Relaxed structures: WO3

In WO3, one W atom in 8 was replaced by Nb or Mo. All runs used one cell of 32 atoms, in which the atoms and the lattice relaxed.

Nb substituting for W in WO3 (P-421m), 1 in 8, relaxed in r2SCAN (VASP):
32
Lattice="0.0001 0.0001 7.8201 7.6084 0.0015 3.9101 0.0015 7.6084 3.9101" pbc="T T T"
W 1.998 1.766 3.683
O 5.711 0.035 3.922
O 0.105 1.922 3.933
O 3.839 1.908 3.922
O 1.917 3.776 3.91
W 5.812 2.008 4.118
W 1.774 5.578 4.123
O 1.946 1.859 5.822
O 5.743 1.939 5.894
O 1.859 5.663 5.892
W 2.009 1.769 7.595
W 5.571 5.803 7.593
O 5.717 0.002 7.815
O 3.806 1.913 7.815
O 1.891 3.769 7.826
O 5.727 3.91 7.843
O 3.757 5.728 7.788
O 7.581 5.722 7.82
O 1.925 7.56 7.788
O 0.043 1.913 7.854
W 1.771 5.574 8.032
Nb 5.825 2.022 8.066
O 1.958 1.858 9.729
O 5.664 5.751 9.732
O 1.864 5.668 9.799
O 5.746 1.943 9.88
W 5.574 5.814 11.505
O 3.762 5.714 11.704
O 7.574 5.696 11.736
O 1.91 7.566 11.704
O 5.718 3.848 11.764
O 5.663 5.763 13.64

Mo substituting for W in WO3 (P-421m), 1 in 8, relaxed in r2SCAN (VASP):
32
Lattice="-0.001 -0.001 7.7953 7.5907 -0.0019 3.8967 -0.0019 7.5907 3.8967" pbc="T T T"
W 2.049 1.764 3.68
O 5.686 0.049 3.864
O 0.027 1.9 3.926
O 3.845 1.89 3.864
O 1.879 3.746 3.912
W 5.84 2.044 4.134
W 1.762 5.559 4.113
O 1.945 1.852 5.8
O 5.735 1.939 5.888
O 1.853 5.649 5.882
W 2.047 1.759 7.574
W 5.558 5.844 7.577
O 5.679 0.035 7.785
O 0.042 1.904 7.806
O 3.832 1.883 7.785
O 1.889 3.751 7.806
O 5.695 3.822 7.822
O 3.753 5.695 7.779
O 7.54 5.674 7.809
O 1.899 7.55 7.779
Mo 5.853 2.056 8.04
W 1.758 5.554 8.01
O 1.927 1.853 9.706
O 5.646 5.74 9.697
O 5.736 1.94 9.773
O 1.848 5.645 9.78
W 5.553 5.841 11.471
O 5.698 3.837 11.703
O 3.745 5.687 11.674
O 7.545 5.684 11.702
O 1.891 7.541 11.674
O 5.647 5.722 13.603

Mo substituting for W in WO3 (P-421m), 1 in 8, relaxed in PBE (VASP):
32
Lattice="-0.0004 -0.0004 7.8386 7.6563 -0.0019 3.9189 -0.0019 7.6563 3.9189" pbc="T T T"
W 2.066 1.782 3.713
O 5.735 0.043 3.888
O 0.02 1.917 3.946
O 3.873 1.906 3.888
O 1.896 3.784 3.935
W 5.888 2.059 4.146
W 1.78 5.609 4.124
O 1.956 1.872 5.84
O 5.78 1.951 5.913
O 1.874 5.703 5.908
W 2.062 1.776 7.628
W 5.609 5.893 7.632
O 5.728 0.028 7.828
O 3.857 1.899 7.828
O 1.906 3.79 7.85
O 3.793 5.746 7.823
O 1.917 7.622 7.823
O 0.037 1.922 7.851
O 5.745 3.847 7.865
O 7.612 5.723 7.854
W 1.776 5.605 8.042
Mo 5.902 2.073 8.073
O 1.942 1.874 9.768
O 5.781 1.952 9.819
O 1.869 5.698 9.827
O 5.699 5.783 9.759
W 5.603 5.889 11.547
O 3.783 5.737 11.739
O 1.908 7.612 11.739
O 5.749 3.864 11.77
O 7.617 5.733 11.769
O 5.701 5.769 13.687
